Relaxed structures: LaScO3

A uniaxial stress strained LaScO3 along [010]. Positive strain is tensile. The atoms and the rest of the lattice relaxed, so that the only stress is the imposed one.

LaScO3 (Pnma), relaxed in r2SCAN+D3(BJ)-ATM:
{"group": "Pnma", "cell": {"a": 5.781, "b": 8.077, "c": 5.668}, "sites": [["La", "4c", 0.0437, 0.25, 0.4893], ["O", "4c", 0.0316, 0.75, 0.0976], ["O", "8d", 0.2041, 0.5519, 0.7042], ["Sc", "4a", 0, 0, 0]]}

LaScO3 (Pnma), -1.2% uniaxial strain along [010], relaxed in r2SCAN:
{"group": "Pnma", "cell": {"a": 5.815, "b": 8.0, "c": 5.698}, "sites": [["La", "4c", 0.0446, 0.25, 0.49], ["O", "4c", 0.0328, 0.75, 0.099], ["O", "8d", 0.2042, 0.5517, 0.7045], ["Sc", "4a", 0, 0, 0]]}

LaScO3 (Pnma), -1.2% uniaxial strain along [010], relaxed in PBEsol:
{"group": "Pnma", "cell": {"a": 5.783, "b": 7.943, "c": 5.658}, "sites": [["La", "4c", 0.0465, 0.25, 0.4891], ["O", "4c", 0.0345, 0.75, 0.1013], ["O", "8d", 0.204, 0.553, 0.7045], ["Sc", "4a", 0, 0, 0]]}

LaScO3 (Pnma), -1.2% uniaxial strain along [010], relaxed in r2SCAN+D3(BJ)-ATM:
{"group": "Pnma", "cell": {"a": 5.8, "b": 7.981, "c": 5.687}, "sites": [["La", "4c", 0.0443, 0.25, 0.4902], ["O", "4c", 0.0324, 0.75, 0.0988], ["O", "8d", 0.2043, 0.5516, 0.7046], ["Sc", "4a", 0, 0, 0]]}

LaScO3 (Pnma), +1.2% uniaxial strain along [010], relaxed in r2SCAN:
{"group": "Pnma", "cell": {"a": 5.777, "b": 8.194, "c": 5.659}, "sites": [["La", "4c", 0.0432, 0.25, 0.4881], ["O", "4c", 0.0316, 0.75, 0.0972], ["O", "8d", 0.2043, 0.5527, 0.7042], ["Sc", "4a", 0, 0, 0]]}

LaScO3 (Pnma), +1.2% uniaxial strain along [010], relaxed in PBEsol:
{"group": "Pnma", "cell": {"a": 5.746, "b": 8.136, "c": 5.62}, "sites": [["La", "4c", 0.0452, 0.25, 0.4872], ["O", "4c", 0.0331, 0.75, 0.0992], ["O", "8d", 0.2042, 0.554, 0.7041], ["Sc", "4a", 0, 0, 0]]}

LaScO3 (Pnma), +1.2% uniaxial strain along [010], relaxed in r2SCAN+D3(BJ)-ATM:
{"group": "Pnma", "cell": {"a": 5.763, "b": 8.174, "c": 5.648}, "sites": [["La", "4c", 0.043, 0.25, 0.4883], ["O", "4c", 0.031, 0.75, 0.0968], ["O", "8d", 0.2041, 0.5524, 0.704], ["Sc", "4a", 0, 0, 0]]}

LaScO3 (Pnma), +2.4% uniaxial strain along [010], relaxed in r2SCAN:
{"group": "Pnma", "cell": {"a": 5.76, "b": 8.291, "c": 5.64}, "sites": [["La", "4c", 0.0426, 0.25, 0.4869], ["O", "4c", 0.0312, 0.75, 0.0968], ["O", "8d", 0.2046, 0.5534, 0.7043], ["Sc", "4a", 0, 0, 0]]}

LaScO3 (Pnma), +2.4% uniaxial strain along [010], relaxed in PBEsol:
{"group": "Pnma", "cell": {"a": 5.728, "b": 8.232, "c": 5.601}, "sites": [["La", "4c", 0.0446, 0.25, 0.486], ["O", "4c", 0.0326, 0.75, 0.0987], ["O", "8d", 0.2045, 0.5548, 0.7043], ["Sc", "4a", 0, 0, 0]]}

LaScO3 (Pnma), +2.4% uniaxial strain along [010], relaxed in r2SCAN+D3(BJ)-ATM:
{"group": "Pnma", "cell": {"a": 5.745, "b": 8.271, "c": 5.629}, "sites": [["La", "4c", 0.0424, 0.25, 0.4872], ["O", "4c", 0.0306, 0.75, 0.0962], ["O", "8d", 0.2043, 0.553, 0.704], ["Sc", "4a", 0, 0, 0]]}

LaScO3 (Pnma), +2.4% uniaxial strain along [010], other dimensions held, relaxed in r2SCAN:
{"group": "Pnma", "cell": {"a": 5.796, "b": 8.291, "c": 5.678}, "sites": [["La", "4c", 0.043, 0.25, 0.4869], ["O", "4c", 0.0327, 0.75, 0.0982], ["O", "8d", 0.2051, 0.5539, 0.7051], ["Sc", "4a", 0, 0, 0]]}

LaScO3 (Pnma), +2.4% uniaxial strain along [010], other dimensions held, relaxed in PBEsol:
{"group": "Pnma", "cell": {"a": 5.764, "b": 8.232, "c": 5.639}, "sites": [["La", "4c", 0.0449, 0.25, 0.4859], ["O", "4c", 0.0342, 0.75, 0.1002], ["O", "8d", 0.2051, 0.5553, 0.7052], ["Sc", "4a", 0, 0, 0]]}

LaScO3 (Pnma), +2.4% uniaxial strain along [010], other dimensions held, relaxed in r2SCAN+D3(BJ)-ATM:
{"group": "Pnma", "cell": {"a": 5.781, "b": 8.271, "c": 5.668}, "sites": [["La", "4c", 0.0428, 0.25, 0.4872], ["O", "4c", 0.0321, 0.75, 0.0977], ["O", "8d", 0.2048, 0.5535, 0.7048], ["Sc", "4a", 0, 0, 0]]}
